Monoclinic La2CoSi2 from first principles

This crystal was built from La2CoGe2 (C2/m) by replacing Ge by Si.

We optimised the atoms and lattice with plane-wave r2SCAN in VASP, keeping the symmetry. We then ran BEEF-vdW (VASP) on the result. For comparison we relaxed it with PBEsol (Quantum ESPRESSO) and the machine-learned potential PET-OMat-S.

Computing times, on virtual CPUs of a shared Intel Xeon server
Method | k-points | One run
r2SCAN (VASP) | 8×8×3 | not given
PBEsol (Quantum ESPRESSO) | 8×8×3 | 5.1 min on 8 CPUs
BEEF-vdW (VASP) | 8×8×3 | not given
PET-OMat-S | n/a | under 1 s on 1 CPU
One run is the wall time to compute the 10-atom cell from scratch, at fixed geometry with those k-points, plus any analysis of its bands, orbitals and charges, which differs between methods.

The properties listed below are for a state with no moment on Co. BEEF-vdW is a GGA with nonlocal correlation for dispersion forces, fitted with surface chemistry in mind. The density of states is a broadened average over interpolated bands, and can be 20% or more from the value at the Fermi level itself.

The crystal is monoclinic, C2/m (No. 12), with a = 11.134 Å, b = 4.157 Å, c = 10.831 Å, β = 117.4°. Its sites are Co 4i (0.4610, 0, 0.1977); Si 4i (0.0355, 0, 0.9090), 4i (0.4025, 0, 0.3814); La 4i (0.1104, 0, 0.3990), 4i (0.7106, 0, 0.1421).

Method | Formation energy (eV/atom) | Volume per atom (Å³) | Bulk modulus (GPa) | Density of states within 0.4 eV of E_F (states/eV per atom)
r2SCAN | −0.629 | 22.27 | n/a | 0.76
PBEsol | −0.644 | 21.38 | n/a | 0.85
PET-OMat-S | −0.641 | 22.23 | 76 | n/a
BEEF-vdW | n/a | n/a | n/a | 0.85

It has no band gap in r2SCAN, and the states at the Fermi level are mainly Co d and La d.

At 0 K, PET-OMat-S finds no imaginary vibration in a supercell of 40 atoms.